Relaxed structures: FeCo7Ni4

In FeCo7Ni4, one Ni atom in 12 (next to 3 Co, 2 Fe and 7 Ni) was replaced by Mn or Cu. All runs used one cell of 36 atoms, in which the atoms and the lattice relaxed.

FeCo7Ni4 (Cm), spin-polarized, relaxed in PBEsol:
{"group": "Cm", "cell": {"a": 12.78, "b": 2.454, "c": 8.014, "beta": 90.04}, "sites": [["Co", "2a", 0.0563, 0.5, 0.2517], ["Co", "2a", 0.1099, 0, 0.7496], ["Co", "2a", 0.1666, 0.5, 0.4997], ["Co", "2a", 0.3344, 0, 0.4976], ["Co", "2a", 0.4461, 0, 0.7494], ["Co", "2a", 0.4992, 0.5, 0.0006], ["Co", "2a", 0.4996, 0.5, 0.5007], ["Fe", "2a", 0.278, 0.5, 0.7508], ["Ni", "2a", 0.1649, 0.5, 0.9988], ["Ni", "2a", 0.2216, 0, 0.25], ["Ni", "2a", 0.3337, 0, 0.9999], ["Ni", "2a", 0.3896, 0.5, 0.2511]]}

FeCo7Ni4 (Cm), spin-polarized, relaxed in r2SCAN:
{"group": "Cm", "cell": {"a": 12.886, "b": 2.471, "c": 8.112, "beta": 90.09}, "sites": [["Co", "2a", 0.0564, 0.5, 0.2531], ["Co", "2a", 0.1094, 0, 0.7522], ["Co", "2a", 0.1675, 0.5, 0.4976], ["Co", "2a", 0.3339, 0, 0.4907], ["Co", "2a", 0.448, 0, 0.751], ["Co", "2a", 0.498, 0.5, 0.0011], ["Co", "2a", 0.4983, 0.5, 0.5008], ["Fe", "2a", 0.2793, 0.5, 0.7521], ["Ni", "2a", 0.1652, 0.5, 0.0009], ["Ni", "2a", 0.2215, 0, 0.2482], ["Ni", "2a", 0.3328, 0, 0.0028], ["Ni", "2a", 0.3896, 0.5, 0.2496]]}

Mn substituting for Ni (next to 3 Co, 2 Fe and 7 Ni) in FeCo7Ni4 (Cm), 1 in 12, spin-polarized, relaxed in PBEsol:
36
Lattice="0 -7.369 0 -6.4034 3.6845 0 -0.0001 0 -8.0252" pbc="T T T"
Co -0.021 -4.918 -8.02
Co -6.386 -3.684 -8.01
Co -0.021 -2.451 -8.02
Mn -4.268 0 -7.955
Co -0.721 -6.14 -6.004
Ni -2.842 -4.915 -6.021
Ni -4.987 -3.684 -6.016
Co -0.722 -3.684 -6.014
Ni -2.842 -2.454 -6.021
Ni -5 -1.241 -6.005
Co -0.721 -1.229 -6.004
Ni -2.816 0 -5.999
Ni -5 1.241 -6.005
Co -4.288 0 -4.057
Co -2.132 -6.136 -4.01
Co -6.394 -3.684 -3.997
Co -2.132 -3.684 -4.024
Co -4.276 -2.458 -4.03
Co -6.401 -1.228 -3.999
Co -2.132 -1.233 -4.01
Co -6.401 1.228 -3.999
Co -4.276 2.458 -4.03
Co -1.403 -4.905 -2.009
Fe -3.559 -3.684 -2.002
Co -5.708 -2.45 -2.003
Co -1.403 -2.464 -2.009
Fe -3.553 -1.228 -2.038
Co -5.692 0 -2.018
Co -1.403 0 -2.01
Fe -3.553 1.228 -2.038
Co -5.708 2.45 -2.003
Ni -2.113 -6.138 -0.017
Ni -2.127 -3.684 -0.011
Ni -4.275 -2.452 -0.008
Ni -2.113 -1.231 -0.017
Ni -4.275 2.452 -0.008

Mn substituting for Ni (next to 3 Co, 2 Fe and 7 Ni) in FeCo7Ni4 (Cm), 1 in 12, spin-polarized, relaxed in r2SCAN:
36
Lattice="0 -7.4115 0 -6.4651 3.7058 0.0031 0.0039 0 -8.137" pbc="T T T"
Co -0.028 -4.954 -8.13
Ni -4.3 -4.937 -8.113
Co -6.441 -3.706 -8.107
Ni -2.156 -3.706 -8.135
Ni -4.3 -2.475 -8.113
Co -0.028 -2.458 -8.13
Mn -4.304 0 -8.051
Co -0.727 -6.174 -6.07
Ni -2.868 -4.944 -6.118
Ni -5.038 -3.706 -6.111
Co -0.729 -3.706 -6.091
Ni -2.868 -2.467 -6.118
Ni -5.055 -1.25 -6.086
Co -0.727 -1.237 -6.07
Ni -2.833 0 -6.079
Ni -5.055 1.25 -6.086
Co -4.325 0 -4.162
Co -2.155 -6.173 -4.083
Co -4.314 -4.936 -4.138
Co -2.163 -3.706 -4.104
Co -4.314 -2.475 -4.138
Co -2.155 -1.239 -4.083
Co -6.432 -3.706 -4.048
Co -6.448 -1.235 -4.047
Co -6.448 1.235 -4.047
Fe -3.584 -1.249 -2.073
Fe -3.584 1.249 -2.073
Co -1.397 -4.928 -2.021
Fe -3.604 -3.706 -2.024
Co -5.782 -2.46 -2.009
Co -1.397 -2.483 -2.021
Co -5.742 0 -2.042
Co -1.396 0 -2.007
Co -5.782 2.46 -2.009
Ni -2.139 -6.161 -0.004
Ni -2.139 -1.251 -0.004

Cu substituting for Ni (next to 3 Co, 2 Fe and 7 Ni) in FeCo7Ni4 (Cm), 1 in 12, spin-polarized, relaxed in PBEsol:
36
Lattice="0 -7.3645 0 -6.3969 3.6822 -0.0001 -0.0001 0 -8.0221" pbc="T T T"
Co -6.388 -3.682 -8.012
Cu -4.258 0 -8.001
Co -0.72 -6.137 -6
Ni -2.838 -4.911 -6.019
Ni -4.986 -3.682 -6.007
Co -0.72 -3.682 -6.006
Ni -2.838 -2.454 -6.019
Ni -4.99 -1.232 -6.001
Co -0.72 -1.228 -6
Ni -2.827 0 -6
Ni -4.99 1.232 -6.001
Co -2.13 -6.136 -4.013
Co -6.392 -3.682 -4.003
Co -2.131 -3.682 -4.02
Co -4.277 -2.456 -4.027
Co -6.391 -1.227 -4
Co -2.13 -1.229 -4.013
Co -4.277 0 -4.038
Co -6.391 1.227 -4
Co -4.277 2.456 -4.027
Co -1.404 -4.907 -2.013
Fe -3.555 -3.682 -2.005
Co -5.708 -2.455 -2.009
Co -1.404 -2.457 -2.013
Fe -3.552 -1.235 -2.013
Co -5.696 0 -2.013
Co -1.404 0 -2.009
Fe -3.552 1.235 -2.013
Co -5.708 2.455 -2.009
Ni -2.102 -6.129 -0.011
Ni -4.271 -4.896 -0.003
Co -0.012 -4.917 0.001
Ni -2.115 -3.682 -0.013
Ni -4.271 -2.468 -0.003
Co -0.012 -2.447 0.001
Ni -2.102 -1.236 -0.011

Cu substituting for Ni (next to 3 Co, 2 Fe and 7 Ni) in FeCo7Ni4 (Cm), 1 in 12, spin-polarized, relaxed in r2SCAN:
36
Lattice="0 -7.4174 0 -6.4534 3.7087 -0.0013 -0.0017 0 -8.1193" pbc="T T T"
Ni -2.129 -6.17 -8.113
Ni -4.299 -4.925 -8.101
Co -6.436 -3.709 -8.105
Ni -2.135 -3.709 -8.117
Ni -4.299 -2.493 -8.101
Co -6.447 -1.245 -8.114
Ni -2.129 -1.247 -8.113
Cu -4.284 0 -8.08
Co -6.447 1.245 -8.114
Co -0.73 -6.181 -6.06
Ni -2.862 -4.944 -6.107
Ni -5.033 -3.709 -6.092
Co -0.728 -3.709 -6.066
Ni -2.862 -2.473 -6.107
Ni -5.035 -1.238 -6.088
Co -0.73 -1.237 -6.06
Ni -2.852 0 -6.084
Ni -5.035 1.238 -6.088
Co -6.432 -3.709 -4.056
Co -2.163 -3.709 -4.088
Co -4.311 -2.474 -4.137
Co -6.431 -1.235 -4.05
Co -2.16 -1.238 -4.08
Co -4.311 0 -4.138
Co -6.431 1.235 -4.05
Co -2.16 1.238 -4.08
Co -4.311 2.474 -4.137
Co -1.41 -4.944 -2.02
Fe -3.602 -3.709 -2.024
Co -5.785 -2.475 -2.024
Co -1.41 -2.473 -2.02
Fe -3.601 -1.25 -2.025
Co -5.773 0 -2.018
Co -1.413 0 -2.006
Fe -3.601 1.25 -2.025
Co -5.785 2.475 -2.024
